Monoclinic BeZnGe2As2P2 from first principles

BeZnGe2As2P2 was built from ZnGeP2 (I-42d) by making a 1 + 1 superlattice of P and As (001) planes, then replacing 50% of the Zn by Be in an ordered pattern.

PBEsol: plane-wave DFT (GPAW), gave the structure
HSE06: hybrid DFT (VASP), at the PBEsol geometry
PET-MAD-S 1.6: machine-learned potential, relaxed for itself

Computing times, on virtual CPUs of a shared server
Method | k-points | One run
PBEsol (GPAW) | 5×5×5 | 93 s on 2 CPUs
mBJ (VASP) | 5×5×5 | not given
HSE06 (VASP) | 3×3×3 | not given
PET-MAD-S 1.6 | n/a | under 1 s on 1 CPU
One run is the wall time to compute the 8-atom cell from scratch, at fixed geometry with those k-points, plus any analysis of its bands, orbitals and charges, which differs between methods.

The HSE06 k-mesh misses a band edge, which was reached by a step of 0.11 eV along the PBEsol bands. The formation energy's elemental references include orthorhombic P.

The crystal is monoclinic (C2). Its primitive cell in JSON:
{"lattice_angstrom": [[5.4191, 0.0071, 0.0], [0.0071, 5.3902, 0.0], [2.7131, 2.6987, 5.4106]], "species": ["As", "As", "P", "P", "Be", "Zn", "Ge", "Ge"], "fractional": [[0.3937, 0.902, 0.7391], [0.8673, 0.3589, 0.7391], [0.1106, 0.1336, 0.2598], [0.6296, 0.6066, 0.2598], [0.7579, 0.2579, 0.4842], [0.9913, 0.9913, 0.0174], [0.2523, 0.7523, 0.4954], [0.4974, 0.4974, 0.0052]]}

Property | PBEsol | HSE06 | PET-MAD-S 1.6
Band gap (eV) | 0.72 | 1.49 | n/a
Formation energy (eV/atom) | −0.182 | n/a | −0.262
Volume per atom (Å³) | 19.76 | n/a | 19.96
Bulk modulus (GPa) | 80 | n/a | 74

In PBEsol the gap is indirect; the valence edge is mainly As p and P p.

At 0 K, PBEsol finds no imaginary vibration at the zone centre. Its PBEsol energy of mixing from ZnGeAsP and BeGeAsP in the I212121 structure is +8 meV/atom.